Crystal record: NaLa2C3O9F (P-6m2)

The starting structure is a calculated one from the Open Quantum Materials Database.

How was it computed?
Our DFT code relaxed the cell in r2SCAN, with our DFT code's soft PAW datasets, plane waves to 500 eV, Gaussian smearing of 0.02 eV. That geometry also served for the hybrid HSE06 (our DFT code). A copy was also relaxed with PBEsol (our DFT code).

Computing times, on virtual CPUs of a shared AMD EPYC server
Method | k-points | One run
r2SCAN (our DFT code) | 5×5×3 | 27 s on 1 CPU
PBEsol (our DFT code) | 5×5×3 | 14 s on 1 CPU
r2SCAN+D3(BJ) (our DFT code) | 5×5×3 | 17 s on 1 CPU
HSE06 (our DFT code) | 3×3×2 | 46 s on 1 CPU
HISS (our DFT code) | 3×3×2 | 61 s on 1 CPU
HSE06+BSE (VASP) | 5×5×3 | not given
One run is the wall time to compute the 16-atom cell from scratch, at fixed geometry with those k-points, plus any analysis of its bands, orbitals and charges, which differs between methods. The time of a method with +BSE in its name includes its semilocal bands and screening, but not the run whose gap it borrows.

The formation energy's elemental references include diamond-cubic C.

Where are the atoms?
data_NaLa2C3O9F
_symmetry_space_group_name_H-M 'P-6m2'
_symmetry_Int_Tables_number 187
_cell_length_a 5.099
_cell_length_b 5.099
_cell_length_c 8.657
_cell_angle_alpha 90
_cell_angle_beta 90
_cell_angle_gamma 120
loop_
_atom_site_label
_atom_site_fract_x
_atom_site_fract_y
_atom_site_fract_z
C1 0.6667 0.3333 0.5
C2 0.3333 0.6667 0.1938
O1 0.3755 0.1877 0.5
O2 0.0428 0.5214 0.1964
F1 0 0 0
Na1 0.6667 0.3333 0
La1 0 0 0.2749

What is known of its stability?
At 0 K, r2SCAN finds no imaginary vibration at the zone centre.

What does the calculation predict?
Property | Method and value
Band gap (eV) | r2SCAN gives 4.27, HSE06 gives 6.01, PBEsol gives 3.65
Formation energy (eV/atom) | r2SCAN gives −2.575, PBEsol gives −2.439
Volume per atom (Å³) | r2SCAN gives 12.18, PBEsol gives 12.01
Mean static permittivity | r2SCAN gives 9.9, PBEsol gives 10.6
Bulk modulus (GPa) | PBEsol gives 97

In r2SCAN the gap is direct; the valence edge is mainly O p; the conduction edge is mainly La f.